Tetragonal Rb4OBrI from first principles

This crystal was modelled from Na4OBrI (I4mm) by replacing Na by K, then replacing K by Rb.

The geometry is from r2SCAN (our DFT code, 500 eV cutoff) under symmetry constraints. Single-point runs followed with the hybrid HSE06 (our DFT code). Values from PBEsol (our DFT code) follow a separate relaxation.

Computing times, on virtual CPUs of a shared AMD EPYC server
Method | k-points | One run
r2SCAN (our DFT code) | 5×5×5 | 48 s on 1 CPU
PBEsol (our DFT code) | 5×5×5 | 26 s on 1 CPU
r2SCAN+D3(BJ)-ATM (our DFT code) | 5×5×5 | 25 s on 1 CPU
SCAN+rVV10 (VASP) | 5×5×5 | not given
DD-RSH-CAM (VASP) | 3×3×3 | not given
HSE06 (our DFT code) | 3×3×3 | 94 s on 1 CPU
One run is the wall time to compute the 7-atom cell from scratch, at fixed geometry with those k-points, plus any analysis of its bands, orbitals and charges, which differs between methods. One run of DD-RSH-CAM (VASP) leaves out the run for its permittivity. Semilocal runs correct the energies, forces and stresses of HSE06 (our DFT code) for a coarse k-mesh, and a single run's time leaves them out.

Spin-orbit coupling is left out of the properties listed below, though the crystal holds I. The formation energy's elemental references include the Br2 molecule and the I2 molecule. The HSE06 k-mesh is coarse, which can put its gap about 0.05 eV off.

{"space_group": "I4mm (No. 107)", "abc_angstrom": [5.498, 5.498, 17.817], "angles": [90, 90, 90], "sites": [["O", "2a", 0, 0, 0.8528], ["Rb", "2a", 0, 0, 0.0028], ["Rb", "2a", 0, 0, 0.7014], ["Rb", "4b", 0, 0.5, 0.3576], ["Br", "2a", 0, 0, 0.4938], ["I", "2a", 0, 0, 0.2087]]}

Property | r2SCAN | HSE06 | PBEsol
Band gap (eV) | 1.12 | 1.86 | 0.74
Formation energy (eV/atom) | −1.602 | n/a | −1.443
Volume per atom (Å³) | 38.47 | n/a | 37.39
Bulk modulus (GPa) | n/a | n/a | 13
Harmonic-mean electron mass (m_e) | 0.381 | 0.380 | 0.346
Harmonic-mean hole mass (m_e) | n/a | 1.30 | n/a

In r2SCAN the gap is direct; the valence edge is mainly O p; the conduction edge is mainly Rb s. The hybrid DD-RSH-CAM in the program VASP disagrees on the band gap, giving 3.94 eV.

At 0 K, r2SCAN finds no imaginary vibration at the zone centre, though PBEsol finds a vibration that is very soft or unstable.